Relaxed structures: Nb2Ti6Si7Ge

Hydrostatic pressure was applied to Nb2Ti6Si7Ge. The atoms and the lattice relaxed at each pressure.

Nb2Ti6Si7Ge (Pmmm), relaxed in optB88-vdW (SIESTA):
{"group": "Pmmm", "cell": {"a": 3.619, "b": 4.509, "c": 15.19}, "sites": [["Ge", "1d", 0.5, 0, 0.5], ["Nb", "2q", 0, 0, 0.3683], ["Si", "1b", 0.5, 0, 0], ["Si", "1e", 0, 0.5, 0], ["Si", "1g", 0, 0.5, 0.5], ["Si", "2r", 0, 0.5, 0.2474], ["Si", "2s", 0.5, 0, 0.2445], ["Ti", "2q", 0, 0, 0.1253], ["Ti", "2t", 0.5, 0.5, 0.1223], ["Ti", "2t", 0.5, 0.5, 0.3739]]}

Nb2Ti6Si7Ge (Pmmm), at 2 GPa, relaxed in r2SCAN (VASP):
{"group": "Pmmm", "cell": {"a": 3.591, "b": 4.356, "c": 15.115}, "sites": [["Ge", "1d", 0.5, 0, 0.5], ["Nb", "2q", 0, 0, 0.3691], ["Si", "1b", 0.5, 0, 0], ["Si", "1e", 0, 0.5, 0], ["Si", "1g", 0, 0.5, 0.5], ["Si", "2r", 0, 0.5, 0.2472], ["Si", "2s", 0.5, 0, 0.245], ["Ti", "2q", 0, 0, 0.1252], ["Ti", "2t", 0.5, 0.5, 0.1223], ["Ti", "2t", 0.5, 0.5, 0.3737]]}

Nb2Ti6Si7Ge (Pmmm), at 2 GPa, relaxed in PBEsol (GPAW):
{"group": "Pmmm", "cell": {"a": 3.566, "b": 4.299, "c": 15.116}, "sites": [["Ge", "1d", 0.5, 0, 0.5], ["Nb", "2q", 0, 0, 0.3693], ["Si", "1b", 0.5, 0, 0], ["Si", "1e", 0, 0.5, 0], ["Si", "1g", 0, 0.5, 0.5], ["Si", "2r", 0, 0.5, 0.2471], ["Si", "2s", 0.5, 0, 0.2447], ["Ti", "2q", 0, 0, 0.1245], ["Ti", "2t", 0.5, 0.5, 0.1222], ["Ti", "2t", 0.5, 0.5, 0.3738]]}

Nb2Ti6Si7Ge (Pmmm), at 2 GPa, relaxed in optB88-vdW (SIESTA):
{"group": "Pmmm", "cell": {"a": 3.605, "b": 4.454, "c": 15.178}, "sites": [["Ge", "1d", 0.5, 0, 0.5], ["Nb", "2q", 0, 0, 0.3684], ["Si", "1b", 0.5, 0, 0], ["Si", "1e", 0, 0.5, 0], ["Si", "1g", 0, 0.5, 0.5], ["Si", "2r", 0, 0.5, 0.2473], ["Si", "2s", 0.5, 0, 0.2444], ["Ti", "2q", 0, 0, 0.1251], ["Ti", "2t", 0.5, 0.5, 0.1223], ["Ti", "2t", 0.5, 0.5, 0.3739]]}

Nb2Ti6Si7Ge (Pmmm), at 4 GPa, relaxed in r2SCAN (VASP):
{"group": "Pmmm", "cell": {"a": 3.579, "b": 4.306, "c": 15.116}, "sites": [["Ge", "1d", 0.5, 0, 0.5], ["Nb", "2q", 0, 0, 0.3692], ["Si", "1b", 0.5, 0, 0], ["Si", "1e", 0, 0.5, 0], ["Si", "1g", 0, 0.5, 0.5], ["Si", "2r", 0, 0.5, 0.2469], ["Si", "2s", 0.5, 0, 0.2448], ["Ti", "2q", 0, 0, 0.1248], ["Ti", "2t", 0.5, 0.5, 0.1221], ["Ti", "2t", 0.5, 0.5, 0.3735]]}

Nb2Ti6Si7Ge (Pmmm), at 4 GPa, relaxed in PBEsol (GPAW):
{"group": "Pmmm", "cell": {"a": 3.554, "b": 4.257, "c": 15.105}, "sites": [["Ge", "1d", 0.5, 0, 0.5], ["Nb", "2q", 0, 0, 0.3693], ["Si", "1b", 0.5, 0, 0], ["Si", "1e", 0, 0.5, 0], ["Si", "1g", 0, 0.5, 0.5], ["Si", "2r", 0, 0.5, 0.2468], ["Si", "2s", 0.5, 0, 0.2446], ["Ti", "2q", 0, 0, 0.1242], ["Ti", "2t", 0.5, 0.5, 0.122], ["Ti", "2t", 0.5, 0.5, 0.3736]]}

Nb2Ti6Si7Ge (Pmmm), at 4 GPa, relaxed in optB88-vdW (SIESTA):
{"group": "Pmmm", "cell": {"a": 3.593, "b": 4.392, "c": 15.187}, "sites": [["Ge", "1d", 0.5, 0, 0.5], ["Nb", "2q", 0, 0, 0.3685], ["Si", "1b", 0.5, 0, 0], ["Si", "1e", 0, 0.5, 0], ["Si", "1g", 0, 0.5, 0.5], ["Si", "2r", 0, 0.5, 0.2471], ["Si", "2s", 0.5, 0, 0.2443], ["Ti", "2q", 0, 0, 0.1247], ["Ti", "2t", 0.5, 0.5, 0.1221], ["Ti", "2t", 0.5, 0.5, 0.3738]]}

Nb2Ti6Si7Ge (Pmmm), at 6 GPa, relaxed in r2SCAN (VASP):
{"group": "Pmmm", "cell": {"a": 3.569, "b": 4.262, "c": 15.106}, "sites": [["Ge", "1d", 0.5, 0, 0.5], ["Nb", "2q", 0, 0, 0.3692], ["Si", "1b", 0.5, 0, 0], ["Si", "1e", 0, 0.5, 0], ["Si", "1g", 0, 0.5, 0.5], ["Si", "2r", 0, 0.5, 0.2467], ["Si", "2s", 0.5, 0, 0.2446], ["Ti", "2q", 0, 0, 0.1245], ["Ti", "2t", 0.5, 0.5, 0.122], ["Ti", "2t", 0.5, 0.5, 0.3734]]}

Nb2Ti6Si7Ge (Pmmm), at 6 GPa, relaxed in PBEsol (GPAW):
{"group": "Pmmm", "cell": {"a": 3.544, "b": 4.218, "c": 15.093}, "sites": [["Ge", "1d", 0.5, 0, 0.5], ["Nb", "2q", 0, 0, 0.3693], ["Si", "1b", 0.5, 0, 0], ["Si", "1e", 0, 0.5, 0], ["Si", "1g", 0, 0.5, 0.5], ["Si", "2r", 0, 0.5, 0.2466], ["Si", "2s", 0.5, 0, 0.2444], ["Ti", "2q", 0, 0, 0.1239], ["Ti", "2t", 0.5, 0.5, 0.122], ["Ti", "2t", 0.5, 0.5, 0.3735]]}

Nb2Ti6Si7Ge (Pmmm), at 6 GPa, relaxed in optB88-vdW (SIESTA):
{"group": "Pmmm", "cell": {"a": 3.581, "b": 4.344, "c": 15.179}, "sites": [["Ge", "1d", 0.5, 0, 0.5], ["Nb", "2q", 0, 0, 0.3686], ["Si", "1b", 0.5, 0, 0], ["Si", "1e", 0, 0.5, 0], ["Si", "1g", 0, 0.5, 0.5], ["Si", "2r", 0, 0.5, 0.2468], ["Si", "2s", 0.5, 0, 0.2442], ["Ti", "2q", 0, 0, 0.1244], ["Ti", "2t", 0.5, 0.5, 0.1221], ["Ti", "2t", 0.5, 0.5, 0.3738]]}
